Crystal record: DyFe8CuAl2 (I41/amd)

The starting structure is that of NdCu9Al2 (I41/amd), with Nd replaced by Dy, and the Cu on one of its sites replaced by Fe.

VASP relaxed the atoms and the lattice in PBE, with PBE PAW potentials (Al, Fe_pv, Cu, Dy_3), a 520 eV cutoff, Gaussian smearing of 0.1 eV and 5×5×5 k-points along the computed cell's own vectors. The spins are collinear and spin–orbit coupling is left out, so no moment has an orbital part. An atom's moment is the part within a sphere round it, so the atoms' moments needn't add up to the cell's. In a test, such moments on V to Ni lay typically 0.2 to 0.4 μB from measured ordered moments.

Computing times, on virtual CPUs of a shared server
Method | k-points | Work | Runs | Total CPU time
PBE (VASP) | 5×5×5 | 1 cell of 24 atoms, relaxed | 2 | 3.1 h
A total includes any relaxation, mostly from another method's geometry, and further runs for band edges, spin states, other properties or references, whose cells and meshes can differ.

The 4f electrons of Dy are frozen in the core, as in Dy³⁺, so no computed moment includes theirs. By Hund's rules the free ion has 10 μB, from spin and orbit together, and a crystal's field can lower that. The PBE formation energy is against the pure elements, each relaxed by the same method, and has no fitted corrections. In a test on known compounds, such values lay typically 0.05 eV per atom from measured enthalpies, and over 0.18 in one case of ten. It doesn't show whether the crystal is stable against other compounds.

Property | Method and value
Net spin moment of the 24-atom cell, without the 4f electrons of Dy | PBE gives 32.90 μB
Formation energy | PBE gives −0.094 eV/atom
Volume | PBE gives 13.52 Å³ per atom

In PBE the state given has parallel spins, and no gap or one of under 0.1 eV. Its spins started with sizes of 3 μB on Fe. The crystal was relaxed from a start with parallel spins. No other order was tried, so the true one is left open. The relaxation kept the symmetry of the atoms and their starting spins. Any distortions of under 0.02 Å were then averaged out.

The crystal is tetragonal, I41/amd (No. 141, origin choice 1), with a = 10.091 Å, c = 6.374 Å. These and the sites are of the conventional cell, and the computed one has 24 atoms.

Element | Site | Position | Spin moment in PBE, without the 4f electrons of Dy (μB)
Al | 8d | 1/4, 0, 0.3750 | −0.08
Fe | 32i | 0.2919, 0.1234, 0.0494 | 2.16
Cu | 4b | 0, 0, 1/2 | 0.02
Dy | 4a | 0, 0, 0 | −0.29